Crystal record: Na2Ti7V2O19 (C2/m)

The starting structure is that of Na2Ti9O19 (C2/m), with the Ti on one of its sites replaced by V.

VASP relaxed the atoms and the lattice in PBE+U, with PBE PAW potentials (O, Na_pv, Ti_pv, V_pv), a 520 eV cutoff, Gaussian smearing of 0.05 eV, U = 3.25 eV on V d and 6×6×2 k-points along the computed cell's own vectors. r2SCAN was run once at that geometry, with no U, from the same starting spins. The spins are collinear and spin–orbit coupling is left out, so no moment has an orbital part. An atom's moment is the part within a sphere round it, so the atoms' moments needn't add up to the cell's. In a test, such moments on V to Ni lay typically 0.2 to 0.4 μB from measured ordered moments. In a test, a search of spin orders like the one below ended with antiparallel spins for three in four known antiferromagnets, and with parallel ones for seven in eight ferromagnets.

Computing times, on virtual CPUs of a shared Intel Xeon server
Method | k-points | Work | Runs | Total CPU time
PBE+U (VASP) | 6×6×2 | 1 cell of 30 atoms, relaxed | 4 | 6.5 h
r2SCAN (VASP) | 6×6×2 | 1 cell of 30 atoms, fixed geometry | 1 | 4.3 h
A total includes any relaxation, mostly from another method's geometry, and further runs for band edges, spin states, other properties or references, whose cells and meshes can differ.

The PBE+U formation energy is against the pure elements, each relaxed by the same method but with no U on V. It includes the fitted corrections of Wang et al. (2021) that the Materials Project uses: −0.687 eV for each O and −1.700 eV for each V. In a test on known compounds, such values lay typically 0.05 eV per atom from measured enthalpies, and over 0.18 in one case of ten. It doesn't show whether the crystal is stable against other compounds.

The crystal is monoclinic (C2/m). Its 30-atom cell in extended XYZ format, in Å:
30
Lattice="6.111 -1.9179 0.0504 6.111 1.9179 0.0504 -3.8699 0 15.2257" pbc="T T T"
O 6.422 0 11.093
O 6.756 0 15.313
O 10.237 0 4.017
O 4.523 0 13.449
O -1.885 0 11.309
O 1.596 0 0.013
O 3.829 0 1.877
O -0.527 0 6.18
O 6.45 0 4.512
O 1.93 0 4.233
O 8.698 0 6.434
O 8.298 0 2.223
O 0.054 0 13.103
O 1.903 0 10.815
O 4.176 0 7.663
O -0.011 0 2.379
O 8.363 0 12.947
O 8.879 0 9.146
O -0.346 0 8.893
Na 6.393 0 7.067
Na 1.959 0 8.259
Ti 6.524 0 13.567
Ti 1.828 0 1.759
Ti 10.378 0 1.969
Ti -0.124 0 10.691
Ti -1.935 0 7.613
Ti 8.477 0 4.636
Ti -2.026 0 13.358
V -0.077 0 4.44
V 8.429 0 10.887

Spin moments in μB, in the same order of atoms:
PBE+U: −0.01 0.00 0.00 0.00 0.00 0.00 0.00 −0.05 −0.01 −0.01 0.00 0.00 0.00 −0.01 0.00 −0.01 −0.01 −0.05 0.00 0.00 0.00 0.00 0.00 0.00 0.03 0.00 0.03 0.00 1.02 1.02
r2SCAN: −0.01 0.00 0.00 0.00 0.00 0.00 0.00 −0.06 −0.01 −0.01 0.00 0.00 0.00 −0.01 −0.01 −0.01 −0.01 −0.06 0.00 0.00 0.00 0.00 0.00 0.01 0.04 0.02 0.04 0.01 1.00 1.00

Property | Method and value
Net spin moment of the 30-atom cell | PBE+U gives 2.00 μB, r2SCAN gives 2.00 μB
Formation energy | PBE+U gives −3.137 eV/atom
Volume | PBE+U gives 11.92 Å³ per atom

In PBE+U the state given has parallel spins, and a gap at the computed k-points. Its spins started with sizes of 0.6 μB on Ti and 3 μB on V. The crystal was first relaxed from a start with parallel spins, and one other pattern of signs was then tried at that geometry. The first state is the one given. The other had antiparallel spins that cancel, and lay within 1 meV per atom of V of it, above or below. So small a difference leaves the true order open. The relaxation kept the symmetry of the atoms and their starting spins. Any distortions of under 0.02 Å were then averaged out.